Relaxed structures: LiBa2PtO6

In LiBa2PtO6, one Pt atom in 4 was replaced by Co, Cu or Pd. All runs used one cell of 40 atoms, in which the atoms and the lattice relaxed.

LiBa2PtO6 (Fm-3m), relaxed in r2SCAN (VASP):
{"group": "Fm-3m", "cell": {"a": 8.09}, "sites": [["Ba", "8c", 0.25, 0.25, 0.25], ["Li", "4a", 0, 0, 0], ["O", "24e", 0, 0, 0.2607], ["Pt", "4b", 0, 0, 0.5]]}

LiBa2PtO6 (Fm-3m), relaxed in PBEsol (Quantum ESPRESSO):
{"group": "Fm-3m", "cell": {"a": 8.045}, "sites": [["Ba", "8c", 0.25, 0.25, 0.25], ["Li", "4a", 0, 0, 0], ["O", "24e", 0, 0, 0.2604], ["Pt", "4b", 0, 0, 0.5]]}

LiBa2PtO6 (Fm-3m), relaxed in vdW-DF3-opt1 (Quantum ESPRESSO):
{"group": "Fm-3m", "cell": {"a": 8.063}, "sites": [["Ba", "8c", 0.25, 0.25, 0.25], ["Li", "4a", 0, 0, 0], ["O", "24e", 0, 0, 0.2595], ["Pt", "4b", 0, 0, 0.5]]}

Co substituting for Pt in LiBa2PtO6 (Fm-3m), 1 in 4, spin-polarized, relaxed in PBEsol (Quantum ESPRESSO) (doubtful):
{"group": "Pm-3m", "cell": {"a": 8.014}, "sites": [["Ba", "8g", 0.253, 0.253, 0.253], ["Co", "1b", 0.5, 0.5, 0.5], ["Li", "1a", 0, 0, 0], ["Li", "3c", 0, 0.5, 0.5], ["O", "6e", 0, 0, 0.2605], ["O", "6f", 0.2718, 0.5, 0.5], ["O", "12h", 0, 0.2409, 0.5], ["Pt", "3d", 0, 0, 0.5]]}

Cu substituting for Pt in LiBa2PtO6 (Fm-3m), 1 in 4, relaxed in r2SCAN (VASP):
{"group": "Pm-3m", "cell": {"a": 8.067}, "sites": [["Ba", "8g", 0.2551, 0.2551, 0.2551], ["Cu", "1b", 0.5, 0.5, 0.5], ["Li", "1a", 0, 0, 0], ["Li", "3c", 0, 0.5, 0.5], ["O", "6e", 0, 0, 0.2616], ["O", "6f", 0.2671, 0.5, 0.5], ["O", "12h", 0, 0.2399, 0.5], ["Pt", "3d", 0, 0, 0.5]]}

Cu substituting for Pt in LiBa2PtO6 (Fm-3m), 1 in 4, relaxed in PBEsol (Quantum ESPRESSO):
{"group": "Pm-3m", "cell": {"a": 8.024}, "sites": [["Ba", "8g", 0.2548, 0.2548, 0.2548], ["Cu", "1b", 0.5, 0.5, 0.5], ["Li", "1a", 0, 0, 0], ["Li", "3c", 0, 0.5, 0.5], ["O", "6e", 0, 0, 0.2611], ["O", "6f", 0.2669, 0.5, 0.5], ["O", "12h", 0, 0.2403, 0.5], ["Pt", "3d", 0, 0, 0.5]]}

Pd substituting for Pt in LiBa2PtO6 (Fm-3m), 1 in 4, relaxed in r2SCAN (VASP) (doubtful: two programs disagree under PBEsol):
{"group": "Pm-3m", "cell": {"a": 8.084}, "sites": [["Ba", "8g", 0.2535, 0.2535, 0.2535], ["Li", "1a", 0, 0, 0], ["Li", "3c", 0, 0.5, 0.5], ["O", "6e", 0, 0, 0.2614], ["O", "6f", 0.2574, 0.5, 0.5], ["O", "12h", 0, 0.2386, 0.5], ["Pd", "1b", 0.5, 0.5, 0.5], ["Pt", "3d", 0, 0, 0.5]]}

Pd substituting for Pt in LiBa2PtO6 (Fm-3m), 1 in 4, relaxed in PBEsol (Quantum ESPRESSO) (doubtful: two programs disagree under PBEsol):
{"group": "Pm-3m", "cell": {"a": 8.041}, "sites": [["Ba", "8g", 0.2533, 0.2533, 0.2533], ["Li", "1a", 0, 0, 0], ["Li", "3c", 0, 0.5, 0.5], ["O", "6e", 0, 0, 0.261], ["O", "6f", 0.2562, 0.5, 0.5], ["O", "12h", 0, 0.2391, 0.5], ["Pd", "1b", 0.5, 0.5, 0.5], ["Pt", "3d", 0, 0, 0.5]]}

Pd substituting for Pt in LiBa2PtO6 (Fm-3m), 1 in 4, relaxed in vdW-DF3-opt1 (Quantum ESPRESSO):
{"group": "Pm-3m", "cell": {"a": 8.059}, "sites": [["Ba", "8g", 0.2532, 0.2532, 0.2532], ["Li", "1a", 0, 0, 0], ["Li", "3c", 0, 0.5, 0.5], ["O", "6e", 0, 0, 0.26], ["O", "6f", 0.2555, 0.5, 0.5], ["O", "12h", 0, 0.2399, 0.5], ["Pd", "1b", 0.5, 0.5, 0.5], ["Pt", "3d", 0, 0, 0.5]]}
